Relaxed structures: TiTa2NbO8

Films of TiTa2NbO8 with (010) faces were cut to different thicknesses. Each has the bulk's composition, and bare surfaces. Indices refer to the conventional cell of the ordered crystal (Imm2). On the tetragonal axes of the simpler crystal in which Ti and Nb aren't told apart, (010) is of the type {100}. The in-plane lattice was held at the bulk's, and all atoms relaxed.

The (010) surface of TiTa2NbO8 (Imm2), 3.4 Å film, spin-polarized, relaxed in PBEsol:
12
Lattice="5.889 0 0 0 6.7679 0 0 0 15.893" pbc="T T F"
O 1.47 3.384 6.672
O 4.419 3.384 6.672
Ti 1.469 0 7.946
Ta 4.42 0 7.946
O 2.955 1.299 7.946
O 5.88 1.287 7.946
Nb 0 3.384 7.946
Ta 2.942 3.384 7.946
O 2.955 5.469 7.946
O 5.88 5.481 7.946
O 1.47 3.384 9.221
O 4.419 3.384 9.221

The (010) surface of TiTa2NbO8 (Imm2), 6.9 Å film, spin-polarized, relaxed in PBEsol:
24
Lattice="5.889 0 0 0 6.7679 0 0 0 19.3197" pbc="T T F"
O 1.522 3.384 6.477
O 4.411 3.384 6.464
Nb 0.039 3.384 7.643
Ta 2.997 3.384 7.668
O 5.828 1.324 7.779
O 5.828 5.444 7.779
O 2.947 1.334 7.851
O 2.947 5.434 7.851
Ta 4.425 0 8.246
Ti 1.434 0 8.261
O 1.477 3.384 9.185
O 4.423 3.384 9.161
O 4.421 0 10.134
O 1.478 0 10.159
Ta 1.48 3.384 11.073
Ti 4.379 3.384 11.059
O 0.003 2.05 11.469
O 2.884 2.06 11.54
O 0.003 4.718 11.469
O 2.884 4.708 11.54
Ta 0.053 0 11.652
Nb 2.983 0 11.677
O 4.466 0 12.842
O 1.467 0 12.856

The (010) surface of TiTa2NbO8 (Imm2), 10.3 Å film, spin-polarized, relaxed in PBEsol:
36
Lattice="5.889 0 0 0 6.7679 0 0 0 22.7465" pbc="T T F"
O 4.4 3.384 6.637
O 1.507 3.384 6.651
O 5.825 1.325 7.7
O 5.825 5.443 7.7
O 2.962 1.326 7.791
Nb 0.022 3.384 7.796
O 2.962 5.442 7.791
Ta 2.983 3.384 7.875
Ti 1.428 0 7.984
Ta 4.425 0 8.156
O 1.488 3.384 9.331
O 4.422 3.384 9.276
O 1.431 0 9.803
O 4.447 0 10.003
Ta 0.189 0 11.373
Nb 2.757 0 11.373
O 3.004 2.034 11.373
O 5.859 2.027 11.373
Ta 1.491 3.384 11.373
Ti 4.415 3.384 11.373
O 3.004 4.734 11.373
O 5.859 4.741 11.373
O 4.447 0 12.743
O 1.431 0 12.944
O 1.488 3.384 13.415
O 4.422 3.384 13.47
Ta 4.425 0 14.59
Ti 1.428 0 14.762
Ta 2.983 3.384 14.872
O 2.962 1.326 14.955
O 5.825 1.325 15.047
Nb 0.022 3.384 14.951
O 2.962 5.442 14.955
O 5.825 5.443 15.047
O 1.507 3.384 16.095
O 4.4 3.384 16.11
